Relaxed structures: AuCu2GeTe4

In AuCu2GeTe4, one Te atom in 16 was replaced by S or Br. All runs used one cell of 32 atoms, in which the atoms and the lattice relaxed.

S substituting for Te in AuCu2GeTe4 (I-42m), 1 in 16, relaxed in r2SCAN:
32
Lattice="6.0198 -6.0198 0.0211 -6.0225 -6.0225 0 -0.022 -6.0005 -11.8348" pbc="T T T"
Ge -3.004 -9.041 -11.791
Ge 2.99 -9.012 -11.822
Au -0.034 -12.011 -11.747
Te -1.629 -13.525 -10.181
Te -4.522 -10.522 -10.212
Te 1.48 -10.416 -10.181
Te -1.523 -7.522 -10.212
Cu -0.046 -15.024 -8.867
Cu 2.979 -11.999 -8.867
Cu -3.204 -12.137 -8.679
Cu 0.092 -8.841 -8.679
Te 1.462 -13.507 -7.494
Te -1.48 -10.565 -7.528
Te 4.513 -10.536 -7.473
S 1.375 -7.398 -7.454
Au 2.832 -8.855 -6.056
Ge 0.068 -6.091 -6.04
Ge -0.023 -12.022 -5.906
Au -3.02 -9.025 -5.931
Te 1.511 -10.541 -4.365
Te -1.414 -7.524 -4.371
Te 4.519 -7.534 -4.365
Te 1.501 -4.609 -4.371
Cu -2.973 -6.025 -3.026
Cu 0.003 -3.049 -3.026
Cu 0.036 -9.043 -2.938
Cu 3.021 -6.058 -2.938
Te -4.469 -7.576 -1.655
Te -1.515 -10.529 -1.577
Te -1.511 -4.511 -1.588
Te 1.53 -7.552 -1.511
Au -5.98 -6.064 -0.022

S substituting for Te in AuCu2GeTe4 (I-42m), 1 in 16, relaxed in PBEsol:
32
Lattice="5.965 -5.965 0.0218 -5.9669 -5.9669 0 -0.0223 -5.9446 -11.7699" pbc="T T T"
Au -0.038 -11.896 -11.683
Ge -2.976 -8.958 -11.723
Te -1.608 -13.385 -10.113
Te -4.492 -10.437 -10.139
Te 1.451 -10.326 -10.113
Te -1.497 -7.441 -10.139
Cu -0.05 -14.881 -8.818
Cu 2.948 -11.884 -8.818
Cu -3.179 -12.028 -8.627
Cu 0.094 -8.755 -8.627
Te 1.46 -13.394 -7.463
Te -1.475 -10.459 -7.51
Te 4.454 -10.42 -7.437
S 1.382 -7.349 -7.428
Au 2.795 -8.762 -6.033
Ge 0.066 -6.033 -6.005
Ge -0.023 -11.91 -5.873
Au -2.986 -8.947 -5.901
Te 1.514 -10.432 -4.331
Te -1.41 -7.469 -4.332
Te 4.465 -7.481 -4.331
Te 1.502 -4.557 -4.332
Cu -2.945 -5.971 -3.012
Cu 0.004 -3.022 -3.012
Cu 0.04 -8.962 -2.919
Cu 2.995 -6.007 -2.919
Te -4.437 -7.497 -1.661
Te -1.486 -10.448 -1.58
Te -1.488 -4.479 -1.595
Te 1.504 -7.471 -1.509
Au -5.923 -6.011 -0.019
Ge 2.986 -2.986 0.011

Br substituting for Te in AuCu2GeTe4 (I-42m), 1 in 16, relaxed in r2SCAN:
32
Lattice="6.0993 -6.0993 -0.0045 -6.0594 -6.0594 0 0.0243 -6.0837 -11.9347" pbc="T T T"
Au 0.037 -12.156 -11.916
Te -4.509 -10.582 -10.366
Te -1.537 -7.61 -10.366
Te -1.533 -13.693 -10.327
Te 1.574 -10.586 -10.327
Cu 0.073 -15.155 -9.003
Cu 3.036 -12.192 -9.003
Cu -2.979 -12.09 -9.006
Cu -0.028 -9.14 -9.006
Te 4.661 -10.72 -7.697
Te 1.537 -13.656 -7.568
Te -1.461 -10.658 -7.558
Br 1.385 -7.445 -7.538
Ge 0.039 -12.158 -5.985
Au -3.016 -9.103 -5.977
Ge -0.039 -6.02 -5.949
Au 3.454 -9.514 -5.7
Te -1.473 -7.576 -4.36
Te 1.517 -4.586 -4.36
Te 1.487 -10.666 -4.346
Te 4.606 -7.547 -4.346
Cu 0.018 -9.096 -2.962
Cu -3.025 -6.062 -3.006
Cu 3.036 -6.077 -2.962
Cu 0.003 -3.035 -3.006
Te -1.516 -10.603 -1.594
Te -4.494 -7.625 -1.624
Te 1.565 -7.624 -1.573
Te -1.517 -4.542 -1.602
Ge -3.011 -9.108 -0.006
Au -6.035 -6.084 -0.029
Ge -3.013 -3.046 -0.021

Br substituting for Te in AuCu2GeTe4 (I-42m), 1 in 16, relaxed in PBEsol:
32
Lattice="6.0367 -6.0367 -0.0056 -6 -6 0 0.0238 -6.0238 -11.8724" pbc="T T T"
Au 0.032 -12.032 -11.851
Te -1.518 -13.537 -10.262
Te -4.473 -10.493 -10.294
Te 1.537 -10.482 -10.262
Te -1.507 -7.527 -10.294
Cu 0.07 -14.995 -8.964
Cu 2.995 -12.07 -8.964
Cu -2.999 -12.012 -8.915
Cu 0.012 -9.001 -8.915
Te 4.606 -10.606 -7.686
Te -1.457 -10.543 -7.553
Te 1.532 -13.532 -7.536
Br 1.415 -7.415 -7.526
Ge 0.032 -12.032 -5.96
Au -2.973 -9.027 -5.951
Ge -0.037 -5.963 -5.917
Au 3.416 -9.416 -5.696
Te 1.475 -10.541 -4.317
Te -1.477 -7.512 -4.321
Te 4.541 -7.475 -4.317
Te 1.512 -4.523 -4.321
Cu -3.002 -5.995 -2.997
Cu -0.005 -2.998 -2.997
Cu 0.016 -9 -2.945
Cu 3 -6.016 -2.945
Te -1.487 -10.513 -1.6
Te -4.463 -7.537 -1.634
Te 1.537 -7.537 -1.569
Te -1.491 -4.509 -1.613
Ge -2.98 -9.02 -0.009
Au -5.975 -6.025 -0.024
Ge -2.977 -3.023 -0.016
